Relaxed structures: TiPt2S2Se4

One point defect at a time was put into TiPt2S2Se4: Ti vacancy; Pt-on-Ti antisite; Ti-on-Pt antisite. The perfect cell has 36 atoms. Its lattice was held, and the atoms relaxed.

TiPt2S2Se4 (P-3m1), relaxed in BEEF-vdW (VASP) (doubtful: it relaxed to a cell whose proportions differ from the given one's by over 8%):
{"group": "P-3m1", "cell": {"a": 3.67, "c": 18.338}, "sites": [["Pt", "2c", 0, 0, 0.3334], ["S", "2d", "1/3", "2/3", 0.0719], ["Se", "2d", "1/3", "2/3", 0.4085], ["Se", "2d", "1/3", "2/3", 0.742], ["Ti", "1a", 0, 0, 0]]}

A neutral Ti vacancy in TiPt2S2Se4 (P-3m1), 36-atom cell, relaxed in r2SCAN+D3(BJ) (our DFT code):
{"group": "P-3m1", "cell": {"a": 7.257, "c": 16.481}, "sites": [["Pt", "2c", 0, 0, 0.3232], ["Pt", "6i", 0.0004, 0.5002, 0.3223], ["S", "2d", "1/3", "2/3", 0.0826], ["S", "6i", 0.1756, 0.3512, 0.9231], ["Se", "2d", "1/3", "2/3", 0.4052], ["Se", "2d", "1/3", "2/3", 0.761], ["Se", "6i", 0.1662, 0.3324, 0.2405], ["Se", "6i", 0.1672, 0.3344, 0.5948], ["Ti", "3e", 0, 0.5, 0]]}

A neutral Ti vacancy in TiPt2S2Se4 (P-3m1), 36-atom cell, relaxed in rVV10 (our DFT code):
{"group": "P-3m1", "cell": {"a": 7.411, "c": 16.293}, "sites": [["Pt", "2c", 0, 0, 0.3277], ["Pt", "6i", 0.0006, 0.5003, 0.3267], ["S", "2d", "1/3", "2/3", 0.0844], ["S", "6i", 0.1769, 0.3538, 0.9213], ["Se", "2d", "1/3", "2/3", 0.4125], ["Se", "2d", "1/3", "2/3", 0.7607], ["Se", "6i", 0.1662, 0.3324, 0.2417], ["Se", "6i", 0.1673, 0.3346, 0.5881], ["Ti", "3e", 0, 0.5, 0]]}

A neutral Ti vacancy in TiPt2S2Se4 (P-3m1), 36-atom cell, relaxed in BEEF-vdW (VASP) (doubtful: it relaxed to a cell whose proportions differ from the given one's by over 8%):
{"group": "P-3m1", "cell": {"a": 7.34, "c": 18.338}, "sites": [["Pt", "2c", 0, 0, 0.3044], ["Pt", "6i", 0.0003, 0.5002, 0.304], ["S", "2d", "1/3", "2/3", 0.0748], ["S", "6i", 0.1776, 0.3553, 0.9306], ["Se", "2d", "1/3", "2/3", 0.3802], ["Se", "2d", "1/3", "2/3", 0.7714], ["Se", "6i", 0.1665, 0.333, 0.2292], ["Se", "6i", 0.1669, 0.3338, 0.6198], ["Ti", "3e", 0, 0.5, 0]]}

A neutral Pt-on-Ti antisite in TiPt2S2Se4 (P-3m1), 36-atom cell, relaxed in r2SCAN+D3(BJ) (our DFT code):
{"group": "P-3m1", "cell": {"a": 7.257, "c": 16.481}, "sites": [["Pt", "1a", 0, 0, 0], ["Pt", "2c", 0, 0, 0.3334], ["Pt", "6i", 0, 0.5, 0.3331], ["S", "2d", "1/3", "2/3", 0.0802], ["S", "6i", 0.1645, 0.329, 0.9216], ["Se", "2d", "1/3", "2/3", 0.4147], ["Se", "2d", "1/3", "2/3", 0.7494], ["Se", "6i", 0.1666, 0.3331, 0.251], ["Se", "6i", 0.1667, 0.3334, 0.585], ["Ti", "3e", 0, 0.5, 0]]}

A neutral Pt-on-Ti antisite in TiPt2S2Se4 (P-3m1), 36-atom cell, relaxed in rVV10 (our DFT code):
{"group": "P-3m1", "cell": {"a": 7.411, "c": 16.293}, "sites": [["Pt", "1a", 0, 0, 0], ["Pt", "2c", 0, 0, 0.333], ["Pt", "6i", 0.0001, 0.5, 0.3327], ["S", "2d", "1/3", "2/3", 0.0818], ["S", "6i", 0.1661, 0.3321, 0.9203], ["Se", "2d", "1/3", "2/3", 0.4169], ["Se", "2d", "1/3", "2/3", 0.7526], ["Se", "6i", 0.1665, 0.3329, 0.2479], ["Se", "6i", 0.1667, 0.3335, 0.5827], ["Ti", "3e", 0, 0.5, 0]]}

A neutral Pt-on-Ti antisite in TiPt2S2Se4 (P-3m1), 36-atom cell, relaxed in BEEF-vdW (VASP) (doubtful: it relaxed to a cell whose proportions differ from the given one's by over 8%):
{"group": "P-3m1", "cell": {"a": 7.34, "c": 18.338}, "sites": [["Pt", "1a", 0, 0, 0], ["Pt", "2c", 0, 0, 0.3327], ["Pt", "6i", 0.0001, 0.5, 0.3327], ["S", "2d", "1/3", "2/3", 0.072], ["S", "6i", 0.1647, 0.3294, 0.929], ["Se", "2d", "1/3", "2/3", 0.4078], ["Se", "2d", "1/3", "2/3", 0.7428], ["Se", "6i", 0.1666, 0.3333, 0.5921], ["Se", "6i", 0.1667, 0.3333, 0.2573], ["Ti", "3e", 0, 0.5, 0]]}

A neutral Ti-on-Pt antisite in TiPt2S2Se4 (P-3m1), 36-atom cell, relaxed in r2SCAN+D3(BJ) (our DFT code):
{"group": "P3m1", "cell": {"a": 7.257, "c": 16.481}, "sites": [["Pt", "1a", 0, 0, 0.6669], ["Pt", "3d", 0.0001, 0.5, 0.6676], ["Pt", "3d", 0.5001, 0.0003, 0.3353], ["S", "1b", "1/3", "2/3", 0.0751], ["S", "1c", "2/3", "1/3", 0.9176], ["S", "3d", 0.1658, 0.3316, 0.9187], ["S", "3d", 0.3346, 0.1673, 0.0785], ["Se", "1b", "1/3", "2/3", 0.4164], ["Se", "1b", "1/3", "2/3", 0.7502], ["Se", "1c", "2/3", "1/3", 0.2535], ["Se", "1c", "2/3", "1/3", 0.5867], ["Se", "3d", 0.167, 0.334, 0.5856], ["Se", "3d", 0.1703, 0.3407, 0.2478], ["Se", "3d", 0.333, 0.1665, 0.7492], ["Se", "3d", 0.3371, 0.1685, 0.4206], ["Ti", "1a", 0, 0, 0.3305], ["Ti", "1a", 0, 0, 0.9945], ["Ti", "3d", 0.5017, 0.0035, 0.9994]]}

A neutral Ti-on-Pt antisite in TiPt2S2Se4 (P-3m1), 36-atom cell, relaxed in rVV10 (our DFT code):
{"group": "P3m1", "cell": {"a": 7.411, "c": 16.293}, "sites": [["Pt", "1a", 0, 0, 0.6661], ["Pt", "3d", 0, 0.5, 0.6666], ["Pt", "3d", 0.5004, 0.0009, 0.3374], ["S", "1b", "1/3", "2/3", 0.0743], ["S", "1c", "2/3", "1/3", 0.9157], ["S", "3d", 0.1652, 0.3303, 0.9174], ["S", "3d", 0.3362, 0.1681, 0.0798], ["Se", "1b", "1/3", "2/3", 0.4209], ["Se", "1b", "1/3", "2/3", 0.7522], ["Se", "1c", "2/3", "1/3", 0.253], ["Se", "1c", "2/3", "1/3", 0.5833], ["Se", "3d", 0.1669, 0.3338, 0.5822], ["Se", "3d", 0.1698, 0.3397, 0.2466], ["Se", "3d", 0.3332, 0.1666, 0.424], ["Se", "3d", 0.3333, 0.1667, 0.7509], ["Ti", "1a", 0, 0, 0.3272], ["Ti", "1a", 0, 0, 0.9898], ["Ti", "3d", 0.5042, 0.0085, 0.0009]]}

A neutral Ti-on-Pt antisite in TiPt2S2Se4 (P-3m1), 36-atom cell, relaxed in BEEF-vdW (VASP) (doubtful: it relaxed to a cell whose proportions differ from the given one's by over 8%):
{"group": "P3m1", "cell": {"a": 7.34, "c": 18.338}, "sites": [["Pt", "1a", 0, 0, 0.6669], ["Pt", "3d", 0.5, 0.0001, 0.3349], ["Pt", "3d", 0.5, 0.0001, 0.6671], ["S", "1b", "1/3", "2/3", 0.0682], ["S", "1c", "2/3", "1/3", 0.9262], ["S", "3d", 0.1662, 0.3325, 0.9267], ["S", "3d", 0.3346, 0.1673, 0.071], ["Se", "1b", "1/3", "2/3", 0.4095], ["Se", "1b", "1/3", "2/3", 0.7427], ["Se", "1c", "2/3", "1/3", 0.2601], ["Se", "1c", "2/3", "1/3", 0.592], ["Se", "3d", 0.1668, 0.3336, 0.5918], ["Se", "3d", 0.1695, 0.3391, 0.2549], ["Se", "3d", 0.3334, 0.1667, 0.7422], ["Se", "3d", 0.3373, 0.1686, 0.4139], ["Ti", "1a", 0, 0, 0.3325], ["Ti", "1a", 0, 0, 0.9868], ["Ti", "3d", 0.5051, 0.0102, 0.0026]]}
